Tl2Co2Ga2O9 (Pbam)

The starting structure is that of Bi2Fe2Ga2O9 (Pbam), with Fe replaced by Co, and Bi replaced by Tl.

Method
VASP relaxed the atoms and the lattice in PBE+U, with PBE PAW potentials (O, Co, Ga_d, Tl_d), a 520 eV cutoff, Gaussian smearing of 0.05 eV, U = 3.32 eV on Co d and 3×3×4 k-points along the computed cell's own vectors. r2SCAN was run once at that geometry, with no U, from the same starting spins. The spins are collinear and spin–orbit coupling is left out, so no moment has an orbital part. An atom's moment is the part within a sphere round it, so the atoms' moments needn't add up to the cell's. In a test, a search of spin orders like the one below ended with antiparallel spins for three in four known antiferromagnets, and with parallel ones for seven in eight ferromagnets.

Computing times, on virtual CPUs of a shared Intel Xeon server
Method | k-points | Work | Runs | Total CPU time
PBE+U (VASP) | 3×3×4 | 1 cell of 30 atoms, relaxed | 23 | 40 h
r2SCAN (VASP) | 3×3×4 | 1 cell of 30 atoms, fixed geometry | 1 | 1.9 h
A total includes any relaxation, mostly from another method's geometry, and further runs for band edges, spin states, other properties or references, whose cells and meshes can differ.

A machine-learned potential finds that the relaxed structure, once disturbed, distorts and gains about 24 meV per atom or more. In a metal, r2SCAN tends to overstate moments. The PBE+U formation energy is against the pure elements, each relaxed by the same method but with no U on Co. It includes the fitted corrections of Wang et al. (2021) that the Materials Project uses: −0.687 eV for each O and −1.638 eV for each Co. In a test on known compounds, such values lay typically 0.05 eV per atom from measured enthalpies, and over 0.18 in one case of ten. It doesn't show whether the crystal is stable against other compounds.

Structure
The crystal is orthorhombic (Pbam). Its 30-atom cell in fractional coordinates:
a, b, c = 7.471, 8.461, 5.88 Å; α, β, γ = 90°, 90°, 90°
O 0.59 0.7124 0.2363
O 0.41 0.2876 0.7637
O 0.09 0.7876 0.2363
O 0.3399 0.5474 0
O 0.6601 0.4526 0
O 0.09 0.7876 0.7637
O 0.41 0.2876 0.2363
O 0 0.5 0.5
O 0.91 0.2124 0.7637
O 0.8399 0.9526 0
O 0.3545 0.5624 0.5
O 0.8545 0.9376 0.5
O 0.1601 0.0474 0
O 0.1455 0.0624 0.5
O 0.5 0 0.5
O 0.6455 0.4376 0.5
O 0.59 0.7124 0.7637
O 0.91 0.2124 0.2363
Co 0.5 0.5 0.751
Co 0 0 0.249
Co 0 0 0.751
Co 0.5 0.5 0.249
Ga 0.6388 0.8281 0.5
Ga 0.8612 0.3281 0.5
Ga 0.1388 0.6719 0.5
Ga 0.3612 0.1719 0.5
Tl 0.6572 0.1812 0
Tl 0.3428 0.8188 0
Tl 0.1572 0.3188 0
Tl 0.8428 0.6812 0

Spin moments in μB, in the same order of atoms:
PBE+U: 0.00 0.00 0.00 0.00 0.00 0.00 0.00 0.04 0.00 0.00 0.04 0.04 0.00 0.04 0.04 0.04 0.00 0.00 0.02 0.02 0.02 0.02 0.00 0.00 0.00 0.00 0.00 0.00 0.00 0.00
r2SCAN: 0.00 0.00 0.00 0.00 0.00 0.00 0.00 0.02 0.00 0.00 0.03 0.03 0.00 0.03 0.02 0.03 0.00 0.00 0.06 0.06 0.06 0.06 0.00 0.00 0.00 0.00 0.00 0.00 0.00 0.00

Results
Net spin moment of the 30-atom cell: PBE+U gives 0.38 μB, r2SCAN gives 0.39 μB
Formation energy: PBE+U gives −1.436 eV/atom
Volume: PBE+U gives 12.39 Å³ per atom

In PBE+U the state given has no atom with a moment of 0.1 μB or more, and no gap or one of under 0.1 eV. Its spins started with sizes of 0.6 μB on Co. The crystal was first relaxed from a start with parallel spins, and two other patterns of signs were then tried at that geometry. The first state is the one given. The nearest other had no atom with a moment of 0.1 μB or more, with a net moment of 0.00 μB for this cell, and lay within 1 meV per atom of Co of it, above or below. So small a difference leaves the true order open. The same was done from high starting moments on Co, which ended 49 meV per atom higher, with up to 3.0 μB on Co. The relaxation kept the symmetry of the atoms and their starting spins. Any distortions of under 0.02 Å were then averaged out.